Relaxed structures: Rh4CuAl3

One point defect at a time was put into Rh4CuAl3: Cu-on-Al antisite (14-fold site); Cu-on-Rh antisite (next to 4 Al and 4 Cu). The perfect cell has 32 atoms. Its lattice was held, and the atoms relaxed.

Rh4CuAl3 (Pmmm), relaxed in r2SCAN+SOC:
{"group": "Pmmm", "cell": {"a": 2.971, "b": 4.192, "c": 8.384}, "sites": [["Al", "1h", 0.5, 0.5, 0.5], ["Al", "2s", 0.5, 0, 0.2443], ["Cu", "1f", 0.5, 0.5, 0], ["Rh", "1a", 0, 0, 0], ["Rh", "1c", 0, 0, 0.5], ["Rh", "2r", 0, 0.5, 0.2549]]}

A neutral Cu-on-Al antisite (14-fold site) in Rh4CuAl3 (Pmmm), 32-atom cell, relaxed in r2SCAN:
{"group": "Fmm2", "cell": {"a": 8.385, "b": 11.881, "c": 16.766}, "sites": [["Al", "4a", 0, 0, 0.2527], ["Al", "4a", 0, 0, 0.4976], ["Al", "4a", 0, 0, 0.9976], ["Al", "8b", 0.25, 0.25, 0.1249], ["Al", "8c", 0, 0.2482, 0.7529], ["Al", "8c", 0, 0.2498, 0.4975], ["Al", "8d", 0.2475, 0, 0.6262], ["Cu", "4a", 0, 0, 0.7524], ["Cu", "8b", 0.25, 0.25, 0.3749], ["Cu", "8d", 0.2475, 0, 0.8737], ["Rh", "8c", 0, 0.1243, 0.3756], ["Rh", "8c", 0, 0.1245, 0.1244], ["Rh", "8c", 0, 0.1257, 0.8763], ["Rh", "8c", 0, 0.126, 0.6242], ["Rh", "16e", 0.2476, 0.1258, 0.2474], ["Rh", "16e", 0.2499, 0.1246, 0.5022]]}

A neutral Cu-on-Al antisite (14-fold site) in Rh4CuAl3 (Pmmm), 32-atom cell, relaxed in PBEsol:
{"group": "Fmm2", "cell": {"a": 8.359, "b": 11.855, "c": 16.729}, "sites": [["Al", "4a", 0, 0, 0.2527], ["Al", "4a", 0, 0, 0.4975], ["Al", "4a", 0, 0, 0.9976], ["Al", "8b", 0.25, 0.25, 0.1249], ["Al", "8c", 0, 0.2479, 0.753], ["Al", "8c", 0, 0.2499, 0.4974], ["Al", "8d", 0.2473, 0, 0.6264], ["Cu", "4a", 0, 0, 0.7522], ["Cu", "8b", 0.25, 0.25, 0.375], ["Cu", "8d", 0.2477, 0, 0.8737], ["Rh", "8c", 0, 0.1244, 0.3755], ["Rh", "8c", 0, 0.1245, 0.1245], ["Rh", "8c", 0, 0.1254, 0.8761], ["Rh", "8c", 0, 0.126, 0.6243], ["Rh", "16e", 0.2479, 0.1257, 0.2478], ["Rh", "16e", 0.25, 0.1246, 0.5019]]}

A neutral Cu-on-Al antisite (14-fold site) in Rh4CuAl3 (Pmmm), 32-atom cell, relaxed in r2SCAN+SOC:
{"group": "Fmm2", "cell": {"a": 8.383, "b": 11.883, "c": 16.768}, "sites": [["Al", "4a", 0, 0, 0.2526], ["Al", "4a", 0, 0, 0.4977], ["Al", "4a", 0, 0, 0.9976], ["Al", "8b", 0.25, 0.25, 0.1249], ["Al", "8c", 0, 0.2482, 0.7528], ["Al", "8c", 0, 0.2498, 0.4976], ["Al", "8d", 0.2475, 0, 0.6262], ["Cu", "4a", 0, 0, 0.7524], ["Cu", "8b", 0.25, 0.25, 0.3749], ["Cu", "8d", 0.2475, 0, 0.8736], ["Rh", "8c", 0, 0.1242, 0.3756], ["Rh", "8c", 0, 0.1245, 0.1244], ["Rh", "8c", 0, 0.1257, 0.8763], ["Rh", "8c", 0, 0.126, 0.6242], ["Rh", "16e", 0.2476, 0.1258, 0.2474], ["Rh", "16e", 0.25, 0.1246, 0.5022]]}

A neutral Cu-on-Rh antisite (next to 4 Al and 4 Cu) in Rh4CuAl3 (Pmmm), 32-atom cell, relaxed in r2SCAN:
{"group": "Fmmm", "cell": {"a": 8.385, "b": 11.881, "c": 16.766}, "sites": [["Al", "16k", 0.25, 0.1252, 0.25], ["Al", "16m", 0, 0.125, 0.3783], ["Al", "16m", 0, 0.1263, 0.1234], ["Cu", "4a", 0, 0, 0], ["Cu", "16o", 0.246, 0.123, 0], ["Rh", "4b", 0, 0, 0.5], ["Rh", "8c", 0, 0.25, 0.25], ["Rh", "8h", 0, 0.2485, 0], ["Rh", "8i", 0, 0, 0.2503], ["Rh", "16j", 0.25, 0.25, 0.1269], ["Rh", "16n", 0.2475, 0, 0.1269]]}

A neutral Cu-on-Rh antisite (next to 4 Al and 4 Cu) in Rh4CuAl3 (Pmmm), 32-atom cell, relaxed in PBEsol:
{"group": "Fmmm", "cell": {"a": 8.359, "b": 11.855, "c": 16.729}, "sites": [["Al", "16k", 0.25, 0.1253, 0.25], ["Al", "16m", 0, 0.1249, 0.3783], ["Al", "16m", 0, 0.1262, 0.123], ["Cu", "4a", 0, 0, 0], ["Cu", "16o", 0.2458, 0.1229, 0], ["Rh", "4b", 0, 0, 0.5], ["Rh", "8c", 0, 0.25, 0.25], ["Rh", "8h", 0, 0.2491, 0], ["Rh", "8i", 0, 0, 0.2501], ["Rh", "16j", 0.25, 0.25, 0.1265], ["Rh", "16n", 0.2477, 0, 0.1268]]}

A neutral Cu-on-Rh antisite (next to 4 Al and 4 Cu) in Rh4CuAl3 (Pmmm), 32-atom cell, relaxed in r2SCAN+SOC:
{"group": "Fmmm", "cell": {"a": 8.383, "b": 11.883, "c": 16.768}, "sites": [["Al", "16k", 0.25, 0.1252, 0.25], ["Al", "16m", 0, 0.125, 0.3783], ["Al", "16m", 0, 0.1262, 0.1234], ["Cu", "4a", 0, 0, 0], ["Cu", "16o", 0.246, 0.123, 0], ["Rh", "4b", 0, 0, 0.5], ["Rh", "8c", 0, 0.25, 0.25], ["Rh", "8h", 0, 0.2485, 0], ["Rh", "8i", 0, 0, 0.2503], ["Rh", "16j", 0.25, 0.25, 0.1269], ["Rh", "16n", 0.2475, 0, 0.1269]]}
